Relaxed structures: Ti2NbAl3

In Ti2NbAl3, every Nb atom was replaced by Ta or W. Each began in the structure of Ti2NbAl3, and the atoms and the lattice relaxed within its symmetry.

Ti2NbAl3 (P-3m1), relaxed in LDA (SIESTA):
{"group": "P-3m1", "cell": {"a": 4.468, "c": 5.443}, "sites": [["Al", "1a", 0, 0, 0], ["Al", "2d", "1/3", "2/3", 0.779], ["Nb", "1b", 0, 0, 0.5], ["Ti", "2d", "1/3", "2/3", 0.297]]}

Ti2TaAl3 (P-3m1), relaxed in PBEsol (our DFT code):
{"group": "P-3m1", "cell": {"a": 4.503, "c": 5.478}, "sites": [["Al", "1a", 0, 0, 0], ["Al", "2d", "1/3", "2/3", 0.7685], ["Ta", "1b", 0, 0, 0.5], ["Ti", "2d", "1/3", "2/3", 0.2887]]}

Ti2WAl3 (P-3m1), relaxed in PBEsol (our DFT code):
{"group": "P-3m1", "cell": {"a": 4.444, "c": 5.401}, "sites": [["Al", "1a", 0, 0, 0], ["Al", "2d", "1/3", "2/3", 0.7999], ["Ti", "2d", "1/3", "2/3", 0.3162], ["W", "1b", 0, 0, 0.5]]}

Ti2WAl3 (P-3m1), relaxed in mBEEF (VASP):
{"group": "P-3m1", "cell": {"a": 4.447, "c": 5.401}, "sites": [["Al", "1a", 0, 0, 0], ["Al", "2d", "1/3", "2/3", 0.8033], ["Ti", "2d", "1/3", "2/3", 0.3191], ["W", "1b", 0, 0, 0.5]]}

Ti2WAl3 (P-3m1), relaxed in LDA (SIESTA):
{"group": "P-3m1", "cell": {"a": 4.409, "c": 5.358}, "sites": [["Al", "1a", 0, 0, 0], ["Al", "2d", "1/3", "2/3", 0.802], ["Ti", "2d", "1/3", "2/3", 0.3171], ["W", "1b", 0, 0, 0.5]]}
